Relaxed structures: Sn2Ge3

In Sn2Ge3, one Ge atom in 18 (site 2 of 3) was replaced by B, Si or P. All runs used one cell of 30 atoms, in which the atoms and the lattice relaxed.

Sn2Ge3 (C2/m), relaxed in HSE06:
{"group": "C2/m", "cell": {"a": 7.399, "b": 4.272, "c": 17.698, "beta": 98.02}, "sites": [["Ge", "4i", 0.0235, 0.5, 0.5707], ["Ge", "4i", 0.0821, 0, 0.2462], ["Ge", "4i", 0.1291, 0, 0.3871], ["Sn", "4i", 0.1778, 0.5, 0.0335], ["Sn", "4i", 0.2314, 0.5, 0.1942]]}

B substituting for Ge (site 2 of 3) in Sn2Ge3 (C2/m), 1 in 18, relaxed in PBEsol:
30
Lattice="-6.2847 -3.6284 0.0005 6.2867 -3.6319 -0.0002 2.0938 1.2089 17.4707" pbc="T T T"
Sn -0.009 -2.426 0.6
Sn 2.096 -6.039 0.662
Sn 4.201 -2.428 0.662
Sn -0.013 -2.428 3.421
Sn 2.098 -6.034 3.469
Sn 4.206 -2.429 3.469
Ge -2.104 -3.635 4.413
Ge 2.087 -3.604 4.412
Ge 0.019 -0.021 4.412
Ge -2.123 -3.646 6.874
Ge 2.092 -3.593 6.872
Ge 0.03 -0.022 6.872
Ge 0.001 -4.844 7.55
Ge 4.189 -4.84 7.549
Ge 2.095 -1.211 7.812
B 2.095 -1.211 9.936
Ge 0.001 -4.843 10.002
Ge 4.19 -4.84 10.002
Ge -4.189 -2.709 10.558
Ge 0.248 -2.277 10.554
Ge 3.94 -2.276 10.557
Ge -4.186 -2.452 13.021
Ge 0.022 -2.408 13.018
Ge 4.165 -2.402 13.02
Sn 2.095 -3.65 13.977
Sn -2.079 -3.621 13.998
Sn 6.269 -3.623 13.977
Sn 2.095 -3.658 16.789
Sn -2.071 -3.616 16.817
Sn 6.263 -3.619 16.789

B substituting for Ge (site 2 of 3) in Sn2Ge3 (C2/m), 1 in 18, relaxed in r2SCAN:
30
Lattice="-6.3086 -3.6422 0.0006 6.31 -3.6448 -0.0003 2.1014 1.2133 17.4956" pbc="T T T"
Sn -0.007 -2.433 0.602
Sn 2.102 -6.065 0.653
Sn 4.213 -2.436 0.653
Sn -0.011 -2.436 3.435
Sn 2.104 -6.06 3.471
Sn 4.218 -2.437 3.471
Ge -2.113 -3.65 4.412
Ge 2.097 -3.621 4.411
Ge 0.016 -0.018 4.411
Ge -2.129 -3.659 6.874
Ge 2.1 -3.61 6.873
Ge 0.028 -0.02 6.873
Ge 0 -4.861 7.559
Ge 4.205 -4.858 7.559
Ge 2.103 -1.215 7.813
B 2.103 -1.215 9.945
Ge 0.001 -4.86 10.007
Ge 4.206 -4.858 10.007
Ge -4.205 -2.706 10.585
Ge 0.238 -2.292 10.583
Ge 3.966 -2.291 10.584
Ge -4.203 -2.46 13.049
Ge 0.025 -2.415 13.048
Ge 4.18 -2.412 13.049
Sn 2.104 -3.663 14.002
Sn -2.086 -3.634 14.015
Sn 6.294 -3.636 14.002
Sn 2.101 -3.666 16.825
Sn -2.084 -3.633 16.844
Sn 6.289 -3.636 16.824

B substituting for Ge (site 2 of 3) in Sn2Ge3 (C2/m), 1 in 18, relaxed in HSE06:
30
Lattice="-6.3006 -3.6376 0.0005 6.3018 -3.6398 -0.0003 2.099 1.2118 17.5063" pbc="T T T"
Sn -0.008 -2.431 0.602
Sn 2.101 -6.056 0.653
Sn 4.208 -2.431 0.653
Sn -0.012 -2.433 3.426
Sn 2.101 -6.051 3.464
Sn 4.213 -2.434 3.463
Ge -2.111 -3.645 4.404
Ge 2.094 -3.616 4.403
Ge 0.017 -0.018 4.403
Ge -2.128 -3.655 6.87
Ge 2.097 -3.603 6.869
Ge 0.03 -0.021 6.869
Ge 0 -4.854 7.561
Ge 4.199 -4.852 7.561
Ge 2.1 -1.213 7.821
Ge 0.001 -4.853 10.013
Ge 4.2 -4.852 10.012
B 2.101 -1.213 9.953
Ge -4.2 -2.703 10.599
Ge 0.238 -2.289 10.597
Ge 3.961 -2.287 10.599
Ge -4.198 -2.457 13.068
Ge 0.024 -2.412 13.066
Ge 4.175 -2.408 13.067
Sn 2.101 -3.658 14.02
Sn -2.084 -3.629 14.035
Sn 6.285 -3.631 14.02
Sn 2.1 -3.662 16.836
Sn 6.281 -3.629 16.835
Sn -2.081 -3.628 16.856

Si substituting for Ge (site 2 of 3) in Sn2Ge3 (C2/m), 1 in 18, relaxed in PBEsol:
30
Lattice="-6.3709 -3.6782 -0.0049 6.3769 -3.6886 0.0024 2.1337 1.2319 17.4954" pbc="T T T"
Sn 2.135 -6.136 0.606
Sn 0.004 -2.455 0.589
Sn 4.258 -2.457 0.609
Sn 2.133 -6.135 3.417
Sn 0.003 -2.455 3.403
Sn 4.258 -2.459 3.42
Ge -2.122 -3.682 4.329
Ge 2.127 -3.678 4.331
Ge 0.006 -0.004 4.331
Ge -2.119 -3.68 6.793
Ge 2.131 -3.678 6.795
Ge 0.008 0 6.795
Ge 0.007 -4.91 7.512
Ge 4.255 -4.913 7.515
Ge 2.129 -1.228 7.556
Ge 0.009 -4.909 9.978
Ge -2.12 -1.223 9.978
Si 2.131 -1.227 9.977
Ge -4.244 -2.494 10.691
Ge 0.042 -2.433 10.693
Ge 4.217 -2.435 10.696
Ge -4.242 -2.457 13.157
Ge 0.011 -2.45 13.159
Ge 4.25 -2.452 13.162
Sn -2.116 -3.678 14.079
Sn 2.13 -3.688 14.076
Sn 6.376 -3.685 14.078
Sn -2.099 -3.668 16.892
Sn 2.147 -3.681 16.887
Sn 6.39 -3.674 16.89

Si substituting for Ge (site 2 of 3) in Sn2Ge3 (C2/m), 1 in 18, relaxed in r2SCAN:
30
Lattice="-6.3949 -3.6921 -0.0012 6.396 -3.694 0.0006 2.134 1.2321 17.5039" pbc="T T T"
Sn 2.133 -6.154 0.595
Sn -0.001 -2.463 0.584
Sn 4.266 -2.463 0.596
Sn 2.133 -6.152 3.416
Sn -0.002 -2.463 3.408
Sn 4.267 -2.464 3.416
Ge -2.134 -3.694 4.329
Ge 2.131 -3.688 4.329
Ge 0.004 -0.003 4.329
Ge -2.132 -3.693 6.792
Ge 2.133 -3.689 6.792
Ge 0.004 -0.002 6.792
Ge 0.002 -4.924 7.519
Ge -2.131 -1.23 7.519
Ge 2.133 -1.231 7.559
Ge 0.002 -4.923 9.983
Ge -2.13 -1.23 9.983
Si 2.134 -1.23 9.98
Ge -4.262 -2.503 10.706
Ge 0.038 -2.441 10.706
Ge 4.229 -2.441 10.707
Ge -4.261 -2.467 13.171
Ge 0.007 -2.458 13.171
Ge 4.26 -2.458 13.172
Sn -2.127 -3.69 14.09
Sn 2.134 -3.697 14.087
Sn 6.394 -3.691 14.087
Sn -2.125 -3.689 16.912
Sn 2.136 -3.696 16.908
Sn 6.395 -3.69 16.908

Si substituting for Ge (site 2 of 3) in Sn2Ge3 (C2/m), 1 in 18, relaxed in HSE06:
30
Lattice="-6.3964 -3.693 -0.0002 6.3966 -3.6932 0.0001 2.1325 1.2312 17.5021" pbc="T T T"
Sn 2.13 -6.154 0.591
Sn -0.003 -2.464 0.58
Sn 4.264 -2.464 0.591
Sn 2.133 -6.151 3.407
Sn -0.001 -2.463 3.399
Sn 4.268 -2.463 3.408
Ge -2.133 -3.694 4.319
Ge 2.132 -3.687 4.319
Ge 0.005 -0.003 4.319
Ge -2.135 -3.695 6.787
Ge 2.131 -3.689 6.788
Ge 0.003 -0.003 6.788
Ge 0 -4.925 7.516
Ge -2.133 -1.231 7.516
Ge 2.132 -1.231 7.556
Ge 0 -4.924 9.986
Ge -2.132 -1.231 9.986
Si 2.132 -1.231 9.983
Ge -4.264 -2.504 10.71
Ge 0.036 -2.441 10.71
Ge 4.229 -2.441 10.711
Ge -4.262 -2.468 13.181
Ge 0.007 -2.458 13.18
Ge 4.26 -2.457 13.181
Sn -2.127 -3.69 14.098
Sn 2.134 -3.696 14.094
Sn 6.395 -3.69 14.094
Sn -2.129 -3.691 16.915
Sn 2.131 -3.698 16.91
Sn 6.392 -3.692 16.91

P substituting for Ge (site 2 of 3) in Sn2Ge3 (C2/m), 1 in 18, relaxed in PBEsol:
30
Lattice="-6.4183 -3.7056 -0.0018 6.4158 -3.7013 0.0009 2.1434 1.2375 17.3353" pbc="T T T"
Sn 2.138 -6.163 0.6
Sn -0.007 -2.472 0.562
Sn 4.286 -2.471 0.601
Sn 2.138 -6.158 3.41
Sn -0.012 -2.476 3.384
Sn 4.29 -2.474 3.411
Ge -2.152 -3.711 4.305
Ge 2.134 -3.68 4.305
Ge 0.018 -0.014 4.305
Ge -2.131 -3.699 6.771
Ge 2.138 -3.706 6.771
Ge 6.413 -3.7 6.772
Ge 0.001 -4.938 7.44
Ge 4.277 -4.934 7.441
Ge 2.141 -1.232 7.509
Ge 0 -4.94 9.89
Ge 4.276 -4.934 9.891
P 2.139 -1.233 9.909
Ge -4.272 -2.509 10.559
Ge 0.033 -2.449 10.557
Ge 4.247 -2.443 10.561
Ge -4.274 -2.501 13.023
Ge 0.023 -2.455 13.022
Ge 4.254 -2.448 13.025
Sn -2.12 -3.693 13.934
Sn 2.139 -3.722 13.918
Sn 6.4 -3.691 13.919
Sn 2.143 -3.714 16.734
Sn 6.409 -3.691 16.735
Sn -2.124 -3.695 16.756

P substituting for Ge (site 2 of 3) in Sn2Ge3 (C2/m), 1 in 18, relaxed in r2SCAN:
30
Lattice="-6.441 -3.7187 -0.0018 6.4368 -3.7115 0.0009 2.1511 1.2419 17.3703" pbc="T T T"
Sn 2.144 -6.184 0.589
Sn -0.007 -2.48 0.559
Sn 4.297 -2.477 0.59
Sn 2.144 -6.179 3.411
Sn -0.01 -2.482 3.39
Sn 4.301 -2.479 3.412
Ge -2.158 -3.722 4.308
Ge 2.143 -3.695 4.308
Ge 0.016 -0.011 4.308
Ge -2.139 -3.711 6.774
Ge 2.145 -3.718 6.774
Ge 6.433 -3.709 6.775
Ge 0 -4.953 7.459
Ge 4.291 -4.949 7.46
Ge 2.149 -1.235 7.525
Ge -0.002 -4.955 9.906
Ge 4.289 -4.95 9.907
P 2.147 -1.236 9.927
Ge -4.287 -2.507 10.591
Ge 0.024 -2.462 10.589
Ge 4.27 -2.455 10.592
Ge -4.289 -2.505 13.055
Ge 0.021 -2.464 13.053
Ge 4.271 -2.457 13.056
Sn -2.13 -3.706 13.963
Sn 2.147 -3.729 13.952
Sn 6.425 -3.702 13.953
Sn -2.136 -3.709 16.795
Sn 2.148 -3.723 16.779
Sn 6.431 -3.704 16.78

P substituting for Ge (site 2 of 3) in Sn2Ge3 (C2/m), 1 in 18, relaxed in HSE06:
30
Lattice="-6.4417 -3.7191 -0.0023 6.4395 -3.7154 0.0012 2.1523 1.2426 17.3554" pbc="T T T"
Sn -0.004 -2.48 0.549
Sn 2.145 -6.188 0.576
Sn 4.299 -2.48 0.577
Sn 2.146 -6.183 3.392
Sn -0.009 -2.483 3.376
Sn 4.304 -2.482 3.393
Ge -2.159 -3.724 4.287
Ge 2.145 -3.698 4.288
Ge 0.016 -0.01 4.288
Ge -2.139 -3.713 6.759
Ge 2.147 -3.72 6.759
Ge 6.437 -3.712 6.76
Ge 0.002 -4.956 7.446
Ge 4.295 -4.953 7.447
Ge 2.15 -1.236 7.516
Ge 0.001 -4.957 9.899
Ge 4.293 -4.953 9.9
P 2.149 -1.237 9.922
Ge -4.289 -2.513 10.591
Ge 0.03 -2.46 10.59
Ge 4.267 -2.455 10.593
Ge -4.29 -2.507 13.06
Ge 0.024 -2.464 13.06
Ge 4.271 -2.459 13.062
Sn -2.13 -3.707 13.966
Sn 2.148 -3.733 13.956
Sn 6.427 -3.705 13.957
Sn -2.133 -3.709 16.792
Sn 2.151 -3.723 16.777
Sn 6.437 -3.708 16.778
